Zr3MoAu2 (P4/mmm)

This crystal was modelled from Zr3MoRh2 (P4/mmm) by replacing Rh by Au.

How was it computed?
Structure relaxed by r2SCAN in our DFT code. Relaxed separately: PBEsol (our DFT code).

Computing times, on virtual CPUs of a shared AMD EPYC server
Method | k-points | One run
r2SCAN (our DFT code) | 11×11×4 | 30 s on 1 CPU
PBEsol (our DFT code) | 11×11×4 | 28 s on 1 CPU
mBEEF (VASP) | 11×11×4 | not given
TPSS (VASP) | 11×11×4 | not given
HSE06 (our DFT code) | 9×9×3 | 34 s on 4 CPUs
PBEsol+DMFT (w2dynamics) | 12×12×4 | not given
One run is the wall time to compute the 6-atom cell from scratch, at fixed geometry with those k-points, plus any analysis of its bands, orbitals and charges, which differs between methods. DMFT's k-points and times are for primitive cells, which can have fewer atoms, and one run covers its bands and all the iterations of its loop.

The plasma energy is the unscreened one, from the bands' slopes on the Fermi surface, which was sampled on a fine grid of its own, and not on the k-mesh. It is not the plasmon's energy, which is shifted by transitions between bands. Among metals that have been measured, Drude fits to optical data mostly come within 10% of such values for simple and noble metals. They are up to about 40% lower for transition metals and their compounds, and lower still for strongly correlated ones. The mean over directions is a root mean square. Spin-orbit coupling can matter with Au: in tests on metals with 5d elements, it lowered the plasma energy by 5% typically and 17% at most. The resistivity is only the part that phonons cause in a perfect, ordered crystal, by the Boltzmann equation with harmonic phonons and no thermal expansion. In tests, half of 74 compounds measured 1.1 to 2 times r2SCAN's value, or 1.2 to 2.1 times PBEsol's, in part from their defects. A quarter measured more, carbides often several times as much, and a few about a third less than was computed. Spin-orbit coupling is left out, and can matter with Au: in tests with Ta, W, Re, Ir and Pt, leaving it out put the resistivity 4 to 36% low. With a mean free path under about 3 nm a real metal's resistivity begins to saturate. That is left out, and may be why PBEsol puts titanium's and vanadium's about 25% high. Vanadium's is 60% high in r2SCAN, which makes its coupling too strong. The mean over directions is the inverse of the mean conductivity, and is near a polycrystal's value.

Where are the atoms?
Tetragonal, P4/mmm (No. 123), with a = 3.354 Å, c = 10.384 Å
Zr 1a (0, 0, 0), 2g (0, 0, 0.3462)
Mo 1d (1/2, 1/2, 1/2)
Au 2h (1/2, 1/2, 0.1786)

What does the calculation predict?
Property | r2SCAN | PBEsol
Formation energy (eV/atom) | −0.415 | −0.411
Volume per atom (Å³) | 19.47 | 18.91
Resistivity from phonons at 300 K (mean over directions), in μΩ cm | 57.9 | 56.0
Drude plasma energy (mean over directions), in eV | 4.13 | 4.18

It has no band gap in r2SCAN. It has none in HSE06 either. Dynamical mean-field theory (PBEsol+DMFT in w2dynamics; U = 3.2 eV and J = 0.53 eV on Mo d) describes the paramagnet at 600 K. Such results depend on U and J. The paramagnet is a Fermi liquid. It has a mass enhancement of 1.0 and no large unscreened d moment.

What is known of its stability?
At 0 K, r2SCAN finds no imaginary vibration in a supercell of 192 atoms.